RuIrGe2 (P4/mmm)

RuIrGe2 was built from RuPtGe2 (P4/mmm; itself made from CoSi by substitution) by replacing Pt by Ir.

Method
The geometry is from r2SCAN (our DFT code, 500 eV cutoff) under symmetry constraints. Values from PBEsol (our DFT code) follow a separate relaxation.

Computing times, on virtual CPUs of a shared Intel Xeon (Granite Rapids) server
Method | k-points | One run
r2SCAN (our DFT code) | 11×11×6 | 42 s on 1 CPU
r2SCAN (VASP) | 11×11×6 | not given
PBEsol (our DFT code) | 11×11×6 | 25 s on 1 CPU
TPSS (VASP) | 11×11×6 | not given
One run is the wall time to compute the 4-atom cell from scratch, at fixed geometry with those k-points, plus any analysis of its bands, orbitals and charges, which differs between methods.

The plasma energy is the unscreened one, from the bands' slopes on the Fermi surface, which was sampled on a fine grid of its own, and not on the k-mesh. It is not the plasmon's energy, which is shifted by transitions between bands. Among metals that have been measured, Drude fits to optical data mostly come within 10% of such values for simple and noble metals. They are up to about 40% lower for transition metals and their compounds, and lower still for strongly correlated ones. The mean over directions is a root mean square. Spin-orbit coupling can matter with Ir: in tests on metals with 5d elements, it lowered the plasma energy by 5% typically and 17% at most. The product ρλ of resistivity and mean free path follows from the Fermi surface alone, which was sampled on a fine grid of its own, and not on the k-mesh. It assumes one mean free path λ for all electrons, and gives neither ρ nor λ by itself. The smaller it is, the less resistivity a thin film's or wire's surfaces add. As a guide to real films it is rough: among metals that have been measured, fits to resistivity against thickness match it for some, and are larger for most, at times tenfold. The mean over directions is a harmonic one. Spin-orbit coupling can matter with Ir: in tests on W and Pt, it raised ρλ by 10 to 25%.

Properties
Formation energy (eV/atom): r2SCAN gives −0.040, PBEsol gives −0.142
Volume per atom (Å³): r2SCAN gives 14.08, PBEsol gives 13.95
Drude plasma energy (mean over directions), in eV: r2SCAN gives 6.43, PBEsol gives 6.48
Resistivity times mean free path, ρλ (mean over directions), in 10⁻¹⁶ Ω m²: r2SCAN gives 9.17, PBEsol gives 8.85

It has no band gap in r2SCAN, and the states at the Fermi level are mainly Ir d and Ru d.

Stability
At 0 K, PBEsol finds it unstable against strain, though local-orbital LDA in the program SIESTA finds no imaginary vibration at the zone centre.

Structure
The crystal is tetragonal (P4/mmm). Its primitive cell in POSCAR format:
RuIrGe2
1.0
3.0766 0 0
0 3.0766 0
0 0 5.95
Ge Ru Ir
2 1 1
Direct
0.5 0.5 0.2463
0.5 0.5 0.7537
0 0 0
0 0 0.5